Relaxed structures: Cs2SnI6

Films of Cs2SnI6 with (111) faces were cut to different thicknesses. Each has the bulk's composition, and bare surfaces. The in-plane lattice was held at the bulk's, and all atoms relaxed.

The (111) surface of Cs2SnI6 (Fm-3m), 7.0 Å film, relaxed in PBE (Quantum ESPRESSO):
9
Lattice="8.5169 0 0 -4.2585 7.3759 0 0 0 16.4777" pbc="T T F"
I 4.258 0.08 6.55
I 2.199 3.648 6.55
I 6.318 3.648 6.55
Cs 0 0 6.856
Sn 4.258 2.459 8.239
Cs 0 4.917 9.622
I 2.199 1.269 9.927
I 6.318 1.269 9.927
I 4.258 4.837 9.927

The (111) surface of Cs2SnI6 (Fm-3m), 13.9 Å film, relaxed in PBE (Quantum ESPRESSO):
18
Lattice="8.5169 0 0 -4.2585 7.3759 0 0 0 23.4331" pbc="T T F"
I 4.258 0.057 6.56
I 2.179 3.659 6.56
I 6.338 3.659 6.56
Cs 0 0 6.865
Sn 4.258 2.459 8.185
I 2.218 1.281 9.927
I 6.299 1.281 9.927
I 4.258 4.815 9.927
Cs 0 4.917 9.949
Cs 4.258 2.459 13.484
I 0 2.561 13.506
I -2.04 6.095 13.506
I 2.04 6.095 13.506
Sn 0 4.917 15.248
Cs 0 0 16.568
I -2.08 3.717 16.873
I 2.08 3.717 16.873
I 0 7.319 16.873

The (111) surface of Cs2SnI6 (Fm-3m), 20.9 Å film, relaxed in PBE (Quantum ESPRESSO):
27
Lattice="8.5169 0 0 -4.2585 7.3759 0 0 0 30.3886" pbc="T T F"
I 4.258 0.057 6.552
I 2.179 3.659 6.552
I 6.338 3.659 6.552
Cs 0 0 6.857
Sn 4.258 2.459 8.177
I 2.218 1.281 9.92
I 6.299 1.281 9.92
I 4.258 4.814 9.92
Cs 0 4.917 9.951
I 0 2.541 13.513
Cs 4.258 2.459 13.467
I -2.058 6.106 13.513
I 2.058 6.106 13.513
Sn 0 4.917 15.194
Cs 0 0 16.922
I -2.058 3.729 16.876
I 2.058 3.729 16.876
I 0 7.294 16.876
Cs 0 4.917 20.438
I 2.04 1.178 20.469
I 6.477 1.178 20.469
I 4.258 5.02 20.469
Sn 0 0 22.212
Cs 4.258 2.459 23.532
I 0 2.401 23.836
I -2.179 6.175 23.836
I 2.179 6.175 23.836
